Relaxed structures: MoO3

One point defect at a time was put into MoO3: O vacancy (site 12 of 12); Mo vacancy (site 2 of 4); Mo vacancy (site 3 of 4). The perfect cell has 32 atoms. Its lattice was held, and the atoms relaxed.

MoO3 (P1), relaxed in PBEsol:
32
Lattice="-5.1073 5.2882 0.0101 5.6055 5.3859 -0.0317 5.2658 0.0023 -7.7991" pbc="T T T"
O 7.172 4.299 -7.752
O 6.773 1.603 -7.671
O 4.455 3.997 -7.676
O 1.815 4.25 -7.731
O 7.022 6.94 -7.682
O 4.704 9.334 -7.687
O 4.13 1.375 -7.424
O 4.379 6.712 -7.435
O 2.831 2.894 -5.681
O 0.499 5.294 -5.681
O 5.855 5.342 -5.702
O 3.08 8.231 -5.692
Mo 2.764 2.716 -3.953
Mo 0.261 5.29 -3.956
Mo 5.617 5.339 -3.977
Mo 3.013 8.053 -3.964
O 4.421 6.729 -3.859
O 1.46 1.579 -3.769
O -0.857 3.969 -3.756
O 4.5 4.018 -3.777
O -0.936 6.68 -3.838
O 1.709 6.916 -3.78
O 1.861 4.279 -3.528
O 2.11 9.616 -3.539
O 3.071 2.665 -1.798
O 0.313 5.535 -1.786
O 5.67 5.584 -1.807
O 3.32 8.002 -1.808
Mo -2.518 2.653 -0.052
Mo 2.838 2.702 -0.073
Mo 0.281 5.338 -0.059
Mo 0.032 0.001 -0.048

A neutral O vacancy (site 12 of 12) in MoO3 (P1), 32-atom cell, spin-polarized, relaxed in PBEsol (doubtful: the result may have an error that comes from the set-up or the analysis):
31
Lattice="-5.1073 5.2882 0.0101 5.6055 5.3859 -0.0317 5.2658 0.0023 -7.7991" pbc="T T T"
Mo 5.575 5.351 -7.785
O 4.244 1.421 -7.67
O 4.366 4.086 -7.735
O 7.077 6.897 -7.697
O 4.639 9.425 -7.709
O 1.704 6.828 -7.637
O 4.452 6.821 -7.521
Mo 0.243 5.256 -7.353
O 2.825 2.863 -5.773
O 5.805 5.284 -5.782
O 3.109 8.204 -5.653
O 0.432 5.227 -5.632
Mo 5.653 5.304 -4.062
Mo 2.792 2.663 -3.974
O -0.839 6.786 -3.925
Mo 3.092 8.012 -3.898
O 1.513 1.476 -3.826
O 4.425 4.106 -3.77
O 1.797 6.837 -3.778
O -0.951 4.056 -3.681
O 4.554 6.775 -3.724
O 1.8 4.218 -3.64
Mo 0.27 5.313 -3.63
O 1.991 9.59 -3.497
O 2.998 2.64 -1.852
O 0.299 5.558 -1.804
O 3.25 8.034 -1.836
O -3.568 4.272 -0.121
Mo -2.26 7.976 -0.079
Mo -2.487 2.661 -0.034
O 1.856 4.273 -0.027

A neutral Mo vacancy (site 2 of 4) in MoO3 (P1), 32-atom cell, relaxed in PBEsol:
31
Lattice="-5.1073 5.2882 0.0101 5.6055 5.3859 -0.0317 5.2658 0.0023 -7.7991" pbc="T T T"
O 6.774 1.512 -7.753
Mo 2.772 2.633 -7.776
O 7.063 6.879 -7.759
O 4.168 1.385 -7.563
O 7.116 4.218 -7.564
O 4.4 6.77 -7.563
O 4.364 4.021 -7.493
O 4.617 9.36 -7.518
O 1.721 4.211 -7.43
O 2.858 2.676 -5.635
O 5.792 5.476 -5.644
O 3.092 7.917 -5.614
O 0.494 5.698 -5.528
O -0.602 6.006 -4.939
Mo 2.504 2.795 -3.895
O 1.2 3.861 -3.867
Mo 5.662 5.23 -3.943
O -0.484 6.709 -3.895
Mo 3.087 7.731 -3.861
O 4.236 4.176 -3.821
O 1.893 9.284 -3.673
O 1.723 1.236 -3.622
O 2.096 6.425 -3.562
O 4.743 6.945 -3.618
O 2.992 2.811 -1.815
O 5.696 5.296 -1.795
O 0.251 5.321 -1.737
O 3.29 8.232 -1.745
Mo 0.273 5.273 -0.054
Mo 0.539 10.58 -0.068
Mo -2.285 7.942 -0.046

A neutral Mo vacancy (site 3 of 4) in MoO3 (P1), 32-atom cell, spin-polarized, relaxed in PBEsol:
31
Lattice="-5.1073 5.2882 0.0101 5.6055 5.3859 -0.0317 5.2658 0.0023 -7.7991" pbc="T T T"
O 7.105 4.201 -7.757
Mo 5.588 5.211 -7.766
O 4.656 9.352 -7.809
O 1.784 4.128 -7.748
O 4.379 3.953 -7.614
O 7.062 6.838 -7.642
O 1.689 6.766 -7.524
O 4.139 1.382 -7.363
O 4.432 6.693 -7.413
O 0.486 5.124 -5.719
O 5.853 5.282 -5.668
O 3.192 8.32 -5.702
O 2.547 2.846 -5.384
O 1.632 2.494 -4.68
Mo 0.143 5.366 -3.998
O -0.949 6.641 -3.954
Mo 3.193 8.027 -4.007
Mo 5.6 5.148 -3.916
O 4.529 6.738 -3.87
O 1.79 6.885 -3.919
O 4.44 3.96 -3.771
O -0.862 3.922 -3.643
O 2.103 9.569 -3.525
O 1.882 5.021 -2.974
O 3.293 7.866 -1.852
O 2.943 2.504 -1.775
O 5.741 5.636 -1.806
O 0.27 5.523 -1.727
Mo 3.082 7.963 -0.155
Mo -2.231 7.835 -0.088
Mo -5.078 5.278 -0.019
